Na2CaSiO4 (I-42m)

Na2CaSiO4 was built from Li2CaSiO4 (I-42m) by replacing Li by Na.

Structure relaxed by r2SCAN in the program VASP. Also run on that structure: BLYP (Quantum ESPRESSO). Relaxed separately: PBEsol (VASP) and the machine-learned potential SevenNet-0.

Computing times, on virtual CPUs of a shared Intel Xeon server
Method | k-points | One run
r2SCAN (VASP) | 9×9×9 | not given
PBEsol (VASP) | 9×9×9 | not given
BLYP (Quantum ESPRESSO) | 9×9×9 | 3.3 min on 2 CPUs
r2SCAN+rVV10 (VASP) | 9×9×9 | not given
SevenNet-0 | n/a | under 1 s on 1 CPU
One run is the wall time to compute the 8-atom cell from scratch, at fixed geometry with those k-points, plus any analysis of its bands, orbitals and charges, which differs between methods.

The cell's proportions changed by 24% as it relaxed. A machine-learned potential finds that this structure, once disturbed, distorts and gains at least 17 meV per atom.

Property | Method and value
Band gap (eV) | r2SCAN gives 4.58, PBEsol gives 3.79, BLYP gives 4.07
Formation energy (eV/atom) | r2SCAN gives −2.673, PBEsol gives −2.487, SevenNet-0 gives −2.446
Volume per atom (Å³) | r2SCAN gives 12.48, PBEsol gives 12.59, SevenNet-0 gives 13.03
Harmonic-mean electron mass (m_e) | r2SCAN gives 0.470, PBEsol gives 0.447
Harmonic-mean hole mass (m_e) | r2SCAN gives 3.99, PBEsol gives 3.69

In r2SCAN the gap is indirect; the valence edge is mainly O p; the conduction edge is mainly O s and Na s.

At 0 K, SevenNet-0 finds it unstable against strain.

The crystal is tetragonal (I-42m). Its primitive cell in extended XYZ format, in Å:
8
Lattice="-2.8708 2.8708 3.0274 2.8708 -2.8708 3.0274 2.8708 2.8708 -3.0274" pbc="T T T"
Na 2.871 0 1.514
Na 0 2.871 1.514
O -1.931 1.931 3.998
O 1.931 -1.931 3.998
O 1.931 1.931 2.057
O 0.94 0.94 -0.97
Si 0 0 0
Ca 0 0 3.027